Pu3Cd (P4mm)

This crystal was built from Pu3Pb (Pm-3m) by replacing Pb by Cd.

Our DFT code relaxed the cell in PBEsol, with our DFT code's soft PAW datasets, plane waves to 420 eV, Gaussian smearing of 0.1 eV. That geometry also served for the hybrid HSE06 (our DFT code).

Computing times, on virtual CPUs of a shared AMD EPYC server
Method | k-points | One run
PBEsol (our DFT code) | 8×8×4 | 4 min on 2 CPUs
rMS-RPBEl (VASP) | 8×8×4 | not given
HSE06 (our DFT code) | 7×7×3 | 11 min on 16 CPUs
HSE12s (our DFT code) | 7×7×3 | 11 min on 16 CPUs
One run is the wall time to compute the 8-atom cell from scratch, at fixed geometry with those k-points, plus any analysis of its bands, orbitals and charges, which differs between methods.

A machine-learned potential finds that this structure, once disturbed, distorts and gains at least 9 meV per atom. Several 5f metals to which DFT gives moments, such as δ-Pu and UAl2, really have no magnetic order. Spin-orbit coupling is strong in a 5f shell, and a method leaves it out unless its name or settings say otherwise. Spin-orbit coupling splits 5f bands by about 1 eV, so the gaps, masses and densities of states of a method without it are rough. Energies that count from Pu use its fcc form with parallel spins, and not the stable α phase. PBEsol: Without a Hubbard U, the 5f levels lie too near the Fermi level, and PBEsol's volumes for magnetic 5f compounds are typically 4 to 5% below the measured ones. HSE06: A partly filled 5f shell can settle in one of several states, which need not be the lowest, nor the same in every cell. HSE06 tends to make a metal's bands too wide and its moments too large, so a GGA is often nearer to measurement. The density of states is a broadened average over interpolated bands, and can be 20% or more from the value at the Fermi level itself. Bulk Pu3Cd was computed with one antiparallel order, which can lower its symmetry. At its relaxed geometry under PBEsol, the parallel order ends within 15 meV per magnetic atom, so the true order is left open.

Formation energy (eV/atom): PBEsol gives −0.197
Volume per atom (Å³): PBEsol gives 21.45
Bulk modulus (GPa): PBEsol gives 81
Density of states within 0.4 eV of E_F (states/eV per atom): PBEsol gives 2.52, HSE06 gives 0.74

It has no band gap in PBEsol, and the states at the Fermi level are mainly Pu f. It has none in HSE06 or HSE12s either. In VASP, PBEsol gives a formation energy of −0.152 eV/atom. r2SCAN in the program VASP has no result, as it relaxes the crystal to another structure. The machine-learned potential PET-OMat-S has no result, as it relaxes the crystal to another structure.

The crystal is tetragonal (P4mm). Its 8-atom cell in fractional coordinates:
a, b, c = 4.501, 4.501, 8.471 Å; α, β, γ = 90°, 90°, 90°
Cd 0 0 0.0247
Cd 0 0 0.5247
Pu 0 0.5 0.2777
Pu 0.5 0 0.2777
Pu 0.5 0.5 0.92
Pu 0 0.5 0.7777
Pu 0.5 0 0.7777
Pu 0.5 0.5 0.42